Relaxed structures: NbW2CN2

One point defect at a time was put into NbW2CN2: C-on-N antisite (next to 3 Nb and 3 W); N vacancy (next to 6 W); W vacancy (next to 3 C and 3 N). The perfect cell has 24 atoms. Its lattice was held, and the atoms relaxed.

A neutral C-on-N antisite (next to 3 Nb and 3 W) in NbW2CN2 (P3m1), 24-atom cell, relaxed in PBE (VASP):
{"group": "P3m1", "cell": {"a": 5.853, "c": 8.62}, "sites": [["C", "1b", "1/3", "2/3", 0.3427], ["C", "1b", "1/3", "2/3", 0.9895], ["C", "3d", 0.3326, 0.1663, 0.3431], ["N", "1b", "1/3", "2/3", 0.6684], ["N", "3d", 0.3319, 0.1659, 0.6682], ["N", "3d", 0.3343, 0.1671, 0.9889], ["Nb", "1a", 0, 0, 0.1679], ["Nb", "3d", 0.5001, 0.0002, 0.1675], ["W", "1a", 0, 0, 0.5], ["W", "1a", 0, 0, 0.832], ["W", "3d", 0.0021, 0.5011, 0.8325], ["W", "3d", 0.5, 0, 0.4997]]}

A neutral N vacancy (next to 6 W) in NbW2CN2 (P3m1), 24-atom cell, relaxed in PBE (VASP):
{"group": "P3m1", "cell": {"a": 5.853, "c": 8.62}, "sites": [["C", "1b", "1/3", "2/3", 0.3436], ["C", "3d", 0.3343, 0.1672, 0.3419], ["N", "1b", "1/3", "2/3", 0.9865], ["N", "3d", 0.3293, 0.1647, 0.9905], ["N", "3d", 0.3326, 0.1663, 0.6698], ["Nb", "1a", 0, 0, 0.1679], ["Nb", "3d", 0.0007, 0.5004, 0.1674], ["W", "1a", 0, 0, 0.5], ["W", "1a", 0, 0, 0.8328], ["W", "3d", 0.0021, 0.501, 0.5008], ["W", "3d", 0.0025, 0.5013, 0.83]]}

A neutral W vacancy (next to 3 C and 3 N) in NbW2CN2 (P3m1), 24-atom cell, relaxed in PBE (VASP):
{"group": "P3m1", "cell": {"a": 5.853, "c": 8.62}, "sites": [["C", "1b", "1/3", "2/3", 0.3448], ["C", "3d", 0.3405, 0.1703, 0.3399], ["N", "1b", "1/3", "2/3", 0.6642], ["N", "1b", "1/3", "2/3", 0.983], ["N", "3d", 0.3317, 0.1658, 0.9874], ["N", "3d", 0.3407, 0.1704, 0.6778], ["Nb", "1a", 0, 0, 0.1765], ["Nb", "3d", 0.5014, 0.0028, 0.1703], ["W", "1a", 0, 0, 0.8232], ["W", "3d", 0.5021, 0.0042, 0.4958], ["W", "3d", 0.5021, 0.0042, 0.8316]]}
